Relaxed structures: MgCd2HgTe4

In MgCd2HgTe4, one Te atom in 16 (next to 1 Cd, 2 Hg and 1 Mg) was replaced by S or Cl. All runs used one cell of 32 atoms, in which the atoms and the lattice relaxed.

MgCd2HgTe4 (Pm), relaxed in GAM (VASP):
{"group": "Pm", "cell": {"a": 8.206, "b": 4.779, "c": 8.214, "beta": 109.18}, "sites": [["Cd", "1a", 0.5016, 0, 0.5009], ["Cd", "1b", 0.9982, 0.5, 0.5003], ["Hg", "1a", 0.9989, 0, 0.9991], ["Mg", "1b", 0.5026, 0.5, 0.9999], ["Te", "1a", 0.1251, 0, 0.377], ["Te", "1a", 0.6181, 0, 0.8786], ["Te", "1b", 0.1333, 0.5, 0.876], ["Te", "1b", 0.6221, 0.5, 0.3681]]}

S substituting for Te (next to 1 Cd, 2 Hg and 1 Mg) in MgCd2HgTe4 (Pm), 1 in 16, relaxed in r2SCAN (our DFT code):
32
Lattice="0 -9.2342 0 5.3018 4.6171 7.5126 -10.5328 0 7.4626" pbc="T T T"
Te -3.894 -6.926 2.806
Te -0.019 -4.662 2.865
Te -0.019 0.044 2.865
Cd -5.229 -4.613 3.731
Cd -1.329 -2.309 3.695
Cd -5.229 -0.004 3.731
Cd 2.659 -4.609 3.772
Cd 2.659 -0.008 3.772
Cd -1.321 -6.926 4.008
Te -1.241 -2.309 6.537
Te 2.557 -4.667 6.595
Te -5.231 -4.644 6.556
Te -9.167 -2.309 6.575
Te -5.231 0.027 6.556
Te 2.557 0.05 6.595
S -1.278 2.309 6.579
Hg -2.513 -4.715 7.433
Hg -2.513 0.098 7.433
Mg 1.053 2.309 7.394
Mg -6.572 -6.926 7.46
Hg 5.248 -4.616 7.533
Mg -6.495 -2.309 7.458
Mg 1.393 -2.309 7.513
Hg 5.248 -0.001 7.533
Te -6.573 -6.926 10.25
Te -6.564 -2.309 10.243
Te 1.326 2.309 10.198
Te -2.58 -4.646 10.271
Te -2.58 0.029 10.271
Cd -3.904 -2.309 11.177
Cd -3.94 2.309 11.262
Te -3.909 -2.309 14.017

S substituting for Te (next to 1 Cd, 2 Hg and 1 Mg) in MgCd2HgTe4 (Pm), 1 in 16, relaxed in PBEsol (our DFT code):
32
Lattice="0 -9.1624 0 5.2606 4.5812 7.4465 -10.4316 0 7.3832" pbc="T T T"
Te -3.859 -6.872 2.785
Te -0.014 -4.625 2.841
Te -0.014 0.044 2.841
Cd -5.18 -4.575 3.691
Cd 2.639 -4.574 3.74
Cd -1.311 -2.291 3.661
Cd -5.18 -0.006 3.691
Cd 2.639 -0.007 3.74
Cd -1.306 -6.872 3.96
Te -5.166 -4.61 6.485
Te 2.552 -4.639 6.534
Te -9.089 -2.291 6.504
Te -1.232 -2.291 6.472
Te -5.166 0.029 6.485
Te 2.552 0.058 6.534
S -1.291 2.291 6.509
Mg 1.036 2.291 7.321
Mg -6.515 -6.872 7.38
Hg -2.478 -4.682 7.36
Mg -6.428 -2.291 7.378
Mg 1.392 -2.291 7.44
Hg -2.478 0.101 7.36
Hg 5.214 -4.581 7.471
Hg 5.214 0 7.471
Te 1.327 2.291 10.111
Te -6.505 -6.872 10.158
Te -2.547 -4.61 10.173
Te -6.499 -2.291 10.151
Te -2.547 0.029 10.173
Cd -3.858 -2.291 11.062
Cd -3.893 2.291 11.151
Te -3.88 -2.291 13.874

S substituting for Te (next to 1 Cd, 2 Hg and 1 Mg) in MgCd2HgTe4 (Pm), 1 in 16, relaxed in GAM (VASP):
32
Lattice="0 -9.4962 0 5.4463 4.7481 7.7135 -10.8413 0 7.6772" pbc="T T T"
Te -4.001 -7.122 2.875
Te -0.02 -4.791 2.948
Te -0.02 0.043 2.948
Cd -5.368 -4.741 3.832
Cd -1.369 -2.374 3.787
Cd -5.368 -0.007 3.832
Cd 2.731 -4.739 3.877
Cd 2.731 -0.009 3.877
Cd -1.354 -7.122 4.133
Te -9.445 -7.122 6.701
Te -5.421 -4.772 6.746
Te -1.247 -2.374 6.714
Te -5.421 0.024 6.746
Te 2.597 -4.795 6.784
Te -9.41 -2.374 6.756
Te 2.597 0.047 6.784
S -1.273 2.374 6.759
Mg 1.046 2.374 7.577
Mg -6.755 -7.122 7.675
Hg -2.618 -4.814 7.654
Hg 5.387 -4.749 7.728
Mg -6.695 -2.374 7.675
Mg 1.437 -2.374 7.721
Hg 5.387 0.001 7.728
Hg -2.618 0.065 7.654
Te 1.354 2.374 10.449
Te -6.77 -7.122 10.519
Te -6.759 -2.374 10.512
Te -2.659 -4.774 10.567
Te -2.659 0.026 10.567
Cd -4.034 -2.374 11.498
Cd -4.064 2.374 11.562

Cl substituting for Te (next to 1 Cd, 2 Hg and 1 Mg) in MgCd2HgTe4 (Pm), 1 in 16, relaxed in r2SCAN (our DFT code):
32
Lattice="0 -9.3414 0 5.3468 4.6707 7.5336 -10.6959 0 7.5352" pbc="T T T"
Te -3.925 -7.006 2.854
Te 0.029 -4.654 2.888
Te 0.029 -0.017 2.888
Cd -1.23 -7.006 3.75
Cd -5.265 -4.657 3.715
Cd -1.388 -2.335 3.676
Cd -5.265 -0.014 3.715
Te -1.22 -2.335 6.537
Cl -1.016 2.335 6.462
Te -9.345 -7.006 6.627
Te -5.452 -4.676 6.556
Te 2.599 -4.684 6.614
Te -9.36 -2.335 6.617
Te -5.452 0.005 6.556
Te 2.599 0.013 6.614
Mg 1.2 2.335 7.359
Mg -6.702 -7.006 7.544
Hg 5.324 -4.67 7.542
Mg -6.721 -2.335 7.502
Hg 5.324 0 7.542
Mg 1.419 -2.335 7.566
Hg -2.907 -4.294 7.694
Hg -2.907 -0.377 7.694
Te 1.314 2.335 10.199
Te -6.704 -7.006 10.336
Te -6.635 -2.335 10.307
Te -2.646 -4.691 10.453
Te -2.646 0.02 10.453
Cd -7.965 -4.637 11.317
Cd -3.991 -2.335 11.346
Cd -7.965 -0.034 11.317
Cd -4.065 2.335 11.327

Cl substituting for Te (next to 1 Cd, 2 Hg and 1 Mg) in MgCd2HgTe4 (Pm), 1 in 16, relaxed in PBEsol (our DFT code):
32
Lattice="0 -9.2735 0 5.295 4.6368 7.4708 -10.5752 0 7.4602" pbc="T T T"
Hg -0.019 -4.635 0.014
Hg -0.019 -0.002 0.014
Te -3.882 -6.955 2.835
Te 0.031 -4.623 2.861
Te 0.031 -0.014 2.861
Cd -1.364 -2.318 3.636
Cd -1.218 -6.955 3.729
Cd -5.201 -4.62 3.674
Cd -5.201 -0.017 3.674
Cl -1.066 2.318 6.406
Te -5.37 -4.646 6.485
Te -1.203 -2.318 6.467
Te -5.37 0.009 6.485
Te -9.256 -6.955 6.557
Te 2.585 -4.659 6.552
Te -9.261 -2.318 6.55
Te 2.585 0.022 6.552
Mg 1.162 2.318 7.28
Mg -6.631 -2.318 7.428
Mg -6.624 -6.955 7.472
Mg 1.421 -2.318 7.501
Hg -2.858 -4.26 7.629
Hg -2.858 -0.377 7.629
Te 1.312 2.318 10.107
Te -6.556 -2.318 10.222
Te -6.628 -6.955 10.252
Te -2.61 -4.658 10.363
Te -2.61 0.021 10.363
Cd -7.871 -4.602 11.21
Cd -3.935 -2.318 11.239
Cd -7.871 -0.035 11.21
Cd -4.012 2.318 11.225

Cl substituting for Te (next to 1 Cd, 2 Hg and 1 Mg) in MgCd2HgTe4 (Pm), 1 in 16, relaxed in GAM (VASP):
32
Lattice="0 -9.5957 0 5.5002 4.7979 7.7492 -11.0179 0 7.7614" pbc="T T T"
Te -4.066 -7.197 2.917
Te 0.018 -4.778 2.974
Te 0.018 -0.019 2.974
Cd -1.286 -7.197 3.801
Cd -5.439 -4.78 3.839
Cd -1.439 -2.399 3.804
Cd -5.439 -0.018 3.839
Te -1.251 -2.399 6.747
Cl -0.947 2.399 6.669
Te -9.582 -7.197 6.817
Te -5.637 -4.803 6.776
Te 2.646 -4.805 6.825
Te -9.599 -2.399 6.805
Te -5.637 0.005 6.776
Te 2.646 0.008 6.825
Mg 1.25 2.399 7.594
Hg 5.48 -4.798 7.744
Mg -6.923 -2.399 7.746
Hg 5.48 0 7.744
Mg -6.896 -7.197 7.782
Mg 1.448 -2.399 7.785
Hg -2.973 -4.47 7.887
Hg -2.973 -0.328 7.887
Te 1.344 2.399 10.497
Te -6.908 -7.197 10.628
Te -6.862 -2.399 10.606
Te -2.739 -4.817 10.741
Te -2.739 0.019 10.741
Cd -4.192 2.399 11.647
Cd -8.224 -4.772 11.668
Cd -4.135 -2.399 11.669
Cd -8.224 -0.026 11.668
